Relaxed structures: RbKCu4Cl4I2

Biaxial strain was applied to RbKCu4Cl4I2 in the (100) plane. Positive strain is tensile. Indices refer to the conventional cell of the ordered crystal (Pm). The atoms and the rest of the lattice relaxed, so that the only stress is the imposed one.

RbKCu4Cl4I2 (Pm), +1.5% biaxial strain in the (100) plane, relaxed in HSE06 (VASP):
{"group": "Pm", "cell": {"a": 7.28, "b": 5.535, "c": 9.172, "beta": 112.18}, "sites": [["Cl", "1a", 0.1064, 0, 0.7129], ["Cl", "1a", 0.5956, 0, 0.3611], ["Cl", "1b", 0.3892, 0.5, 0.633], ["Cl", "1b", 0.8986, 0.5, 0.2826], ["Cu", "2c", 0.3865, 0.2518, 0.8442], ["Cu", "2c", 0.6167, 0.2495, 0.1569], ["I", "1a", 0.7206, 0, 0.9496], ["I", "1b", 0.2807, 0.5, 0.0492], ["K", "1a", 0.1749, 0, 0.3954], ["Rb", "1b", 0.8277, 0.5, 0.614]]}

RbKCu4Cl4I2 (Pm), +1.5% biaxial strain in the (100) plane, relaxed in PBEsol (GPAW):
{"group": "Pm", "cell": {"a": 7.163, "b": 5.281, "c": 8.822, "beta": 111.76}, "sites": [["Cl", "1a", 0.105, 0, 0.7171], ["Cl", "1a", 0.6045, 0, 0.3687], ["Cl", "1b", 0.3803, 0.5, 0.6251], ["Cl", "1b", 0.901, 0.5, 0.2797], ["Cu", "2c", 0.3905, 0.2521, 0.8505], ["Cu", "2c", 0.6132, 0.2495, 0.1502], ["I", "1a", 0.7325, 0, 0.9387], ["I", "1b", 0.2692, 0.5, 0.0603], ["K", "1a", 0.1758, 0, 0.3913], ["Rb", "1b", 0.8242, 0.5, 0.6178]]}

RbKCu4Cl4I2 (Pm), +1.5% biaxial strain in the (100) plane, relaxed in r2SCAN (VASP):
{"group": "Pm", "cell": {"a": 7.296, "b": 5.335, "c": 8.855, "beta": 111.94}, "sites": [["Cl", "1a", 0.1095, 0, 0.7157], ["Cl", "1a", 0.6054, 0, 0.3706], ["Cl", "1b", 0.3805, 0.5, 0.6231], ["Cl", "1b", 0.8966, 0.5, 0.2807], ["Cu", "2c", 0.3907, 0.2539, 0.8499], ["Cu", "2c", 0.6123, 0.2488, 0.1506], ["I", "1a", 0.7263, 0, 0.9379], ["I", "1b", 0.2745, 0.5, 0.0612], ["K", "1a", 0.176, 0, 0.387], ["Rb", "1b", 0.8253, 0.5, 0.6228]]}

RbKCu4Cl4I2 (Pm), +3% biaxial strain in the (100) plane, relaxed in HSE06 (VASP):
{"group": "Pm", "cell": {"a": 7.168, "b": 5.617, "c": 9.295, "beta": 112.58}, "sites": [["Cl", "1a", 0.2472, 0, 0.6392], ["Cl", "1a", 0.3844, 0, 0.2834], ["Cl", "1b", 0.6054, 0.5, 0.712], ["Cl", "1b", 0.7627, 0.5, 0.3556], ["Cu", "2c", 0.4579, 0.2465, 0.8462], ["Cu", "2c", 0.5402, 0.2523, 0.1552], ["I", "1a", 0.7684, 0, 0.0439], ["I", "1b", 0.2296, 0.5, 0.9556], ["K", "1b", 0.2266, 0.5, 0.3971], ["Rb", "1a", 0.7795, 0, 0.6104]]}

RbKCu4Cl4I2 (Pm), +3% biaxial strain in the (100) plane, relaxed in PBEsol (GPAW):
{"group": "Pm", "cell": {"a": 7.053, "b": 5.359, "c": 8.953, "beta": 112.24}, "sites": [["Cl", "1a", 0.1035, 0, 0.7166], ["Cl", "1a", 0.6034, 0, 0.3633], ["Cl", "1b", 0.381, 0.5, 0.6307], ["Cl", "1b", 0.9029, 0.5, 0.2802], ["Cu", "2c", 0.3911, 0.2534, 0.852], ["Cu", "2c", 0.6131, 0.2483, 0.149], ["I", "1a", 0.7369, 0, 0.944], ["I", "1b", 0.2651, 0.5, 0.0552], ["K", "1a", 0.1727, 0, 0.3947], ["Rb", "1b", 0.8263, 0.5, 0.6133]]}

RbKCu4Cl4I2 (Pm), +3% biaxial strain in the (100) plane, relaxed in r2SCAN (VASP):
{"group": "Pm", "cell": {"a": 7.184, "b": 5.414, "c": 8.986, "beta": 112.3}, "sites": [["Cl", "1a", 0.1087, 0, 0.7162], ["Cl", "1a", 0.6048, 0, 0.3658], ["Cl", "1b", 0.3805, 0.5, 0.6286], ["Cl", "1b", 0.8973, 0.5, 0.28], ["Cu", "2c", 0.3914, 0.2557, 0.8521], ["Cu", "2c", 0.612, 0.2457, 0.1489], ["I", "1a", 0.7304, 0, 0.942], ["I", "1b", 0.2712, 0.5, 0.057], ["K", "1a", 0.1731, 0, 0.3908], ["Rb", "1b", 0.8271, 0.5, 0.6178]]}

RbKCu4Cl4I2 (Pm), +4.5% biaxial strain in the (100) plane, relaxed in HSE06 (VASP):
{"group": "Pm", "cell": {"a": 7.054, "b": 5.699, "c": 9.291, "beta": 110.97}, "sites": [["Cl", "1a", 0.2509, 0, 0.6458], ["Cl", "1a", 0.3845, 0, 0.2844], ["Cl", "1b", 0.6046, 0.5, 0.7107], ["Cl", "1b", 0.7596, 0.5, 0.3499], ["Cu", "2c", 0.4577, 0.2467, 0.8479], ["Cu", "2c", 0.5406, 0.2528, 0.154], ["I", "1a", 0.7679, 0, 0.0383], ["I", "1b", 0.2301, 0.5, 0.962], ["K", "1b", 0.2324, 0.5, 0.3976], ["Rb", "1a", 0.7733, 0, 0.6075]]}

RbKCu4Cl4I2 (Pm), +4.5% biaxial strain in the (100) plane, relaxed in PBEsol (GPAW):
{"group": "Pm", "cell": {"a": 6.94, "b": 5.437, "c": 9.054, "beta": 112.27}, "sites": [["Cl", "1a", 0.254, 0, 0.636], ["Cl", "1a", 0.3759, 0, 0.2805], ["Cl", "1b", 0.6139, 0.5, 0.7164], ["Cl", "1b", 0.7562, 0.5, 0.3585], ["Cu", "2c", 0.4616, 0.2448, 0.8534], ["Cu", "2c", 0.5353, 0.2535, 0.148], ["I", "1a", 0.7894, 0, 0.0503], ["I", "1b", 0.2079, 0.5, 0.9493], ["K", "1b", 0.2287, 0.5, 0.3974], ["Rb", "1a", 0.7802, 0, 0.609]]}

RbKCu4Cl4I2 (Pm), +4.5% biaxial strain in the (100) plane, relaxed in r2SCAN (VASP):
{"group": "Pm", "cell": {"a": 7.077, "b": 5.493, "c": 9.117, "beta": 112.79}, "sites": [["Cl", "1a", 0.108, 0, 0.7167], ["Cl", "1a", 0.6032, 0, 0.3605], ["Cl", "1b", 0.3808, 0.5, 0.6336], ["Cl", "1b", 0.8988, 0.5, 0.2805], ["Cu", "2c", 0.3926, 0.2579, 0.8534], ["Cu", "2c", 0.612, 0.2442, 0.1474], ["I", "1a", 0.7347, 0, 0.9471], ["I", "1b", 0.2677, 0.5, 0.0523], ["K", "1a", 0.169, 0, 0.3944], ["Rb", "1b", 0.8287, 0.5, 0.6133]]}

RbKCu4Cl4I2 (Pm), +4.5% biaxial strain in the (100) plane, other dimensions held, relaxed in HSE06 (VASP):
{"group": "Pm", "cell": {"a": 7.438, "b": 5.699, "c": 9.443, "beta": 112.44}, "sites": [["Cl", "1a", 0.1177, 0, 0.7107], ["Cl", "1a", 0.5842, 0, 0.3496], ["Cl", "1b", 0.4014, 0.5, 0.6445], ["Cl", "1b", 0.8856, 0.5, 0.2838], ["Cu", "2c", 0.3891, 0.2516, 0.8442], ["Cu", "2c", 0.6128, 0.2498, 0.1567], ["I", "1a", 0.7133, 0, 0.9576], ["I", "1b", 0.2862, 0.5, 0.0409], ["K", "1a", 0.1754, 0, 0.3982], ["Rb", "1b", 0.8325, 0.5, 0.6128]]}

RbKCu4Cl4I2 (Pm), +4.5% biaxial strain in the (100) plane, other dimensions held, relaxed in PBEsol (GPAW):
{"group": "Pm", "cell": {"a": 7.311, "b": 5.437, "c": 9.083, "beta": 112.15}, "sites": [["Cl", "1a", 0.1129, 0, 0.7182], ["Cl", "1a", 0.5985, 0, 0.357], ["Cl", "1b", 0.3879, 0.5, 0.6367], ["Cl", "1b", 0.8919, 0.5, 0.2779], ["Cu", "2c", 0.3909, 0.2528, 0.8524], ["Cu", "2c", 0.6115, 0.2498, 0.148], ["I", "1a", 0.7233, 0, 0.9441], ["I", "1b", 0.2763, 0.5, 0.0543], ["K", "1a", 0.1783, 0, 0.3993], ["Rb", "1b", 0.8259, 0.5, 0.6115]]}

RbKCu4Cl4I2 (Pm), +4.5% biaxial strain in the (100) plane, other dimensions held, relaxed in r2SCAN (VASP):
{"group": "Pm", "cell": {"a": 7.433, "b": 5.493, "c": 9.117, "beta": 112.23}, "sites": [["Cl", "1a", 0.1174, 0, 0.7178], ["Cl", "1a", 0.6001, 0, 0.3589], ["Cl", "1b", 0.387, 0.5, 0.6344], ["Cl", "1b", 0.888, 0.5, 0.2783], ["Cu", "2c", 0.392, 0.2548, 0.8524], ["Cu", "2c", 0.6098, 0.2499, 0.1478], ["I", "1a", 0.7185, 0, 0.9434], ["I", "1b", 0.2799, 0.5, 0.055], ["K", "1a", 0.1786, 0, 0.3956], ["Rb", "1b", 0.827, 0.5, 0.6161]]}
